Orthorhombic Sc3GaAlSb5 from first principles

This crystal was derived from In3GaAlSb5 (Imm2; itself made from InSb by substitution) by replacing In by Sc.

r2SCAN: meta-GGA DFT (VASP), gave the structure
HSE06: hybrid DFT (VASP), at the r2SCAN geometry
PBEsol: plane-wave DFT (VASP), relaxed for itself

Computing times, on virtual CPUs of a shared Intel Xeon server
Method | k-points | One run
r2SCAN (VASP) | 7×7×7 | 3.4 min on 8 CPUs
PBEsol (VASP) | 7×7×7 | 3.6 min on 4 CPUs
OFR2 (VASP) | 7×7×7 | 4.6 min on 4 CPUs
HSE06 (VASP) | 4×4×4 | 35 min on 16 CPUs
One run is the wall time to compute the 10-atom cell from scratch, at fixed geometry with those k-points, plus any analysis of its bands, orbitals and charges, which differs between methods.

Spin-orbit coupling is left out of the properties listed below, though the crystal holds Sb.

The crystal is orthorhombic (Imm2). Its primitive cell in JSON:
{"lattice_angstrom": [[0.0, -4.4653, 0.0], [-4.4662, 0.0, 0.0], [2.2331, -2.2327, -16.6745]], "species": ["Al", "Ga", "Sc", "Sc", "Sc", "Sb", "Sb", "Sb", "Sb", "Sb"], "fractional": [[0.5987, 0.4013, 0.8027], [0.4013, 0.5987, 0.1974], [0.9999, 0.0001, 0.0003], [0.1977, 0.8023, 0.6047], [0.8025, 0.1975, 0.3949], [0.6444, 0.8556, 0.7113], [0.2501, 0.2499, 0.4998], [0.8559, 0.6441, 0.2883], [0.4466, 0.0534, 0.1067], [0.053, 0.447, 0.8939]]}

Method | Band gap (eV) | Formation energy (eV/atom) | Volume per atom (Å³) | Harmonic-mean electron mass (m_e)
r2SCAN | 0.84 | −0.421 | 33.25 | 0.303
HSE06 | 1.25 | n/a | n/a | n/a
PBEsol | 0.51 | −0.219 | 32.47 | 0.265

In r2SCAN the gap is nearly direct; the valence edge is mainly Sb p; the conduction edge is mainly Sc d and Ga s.

At 0 K, the machine-learned potential PET-MAD-S 1.6 finds no imaginary vibration in a supercell of 40 atoms.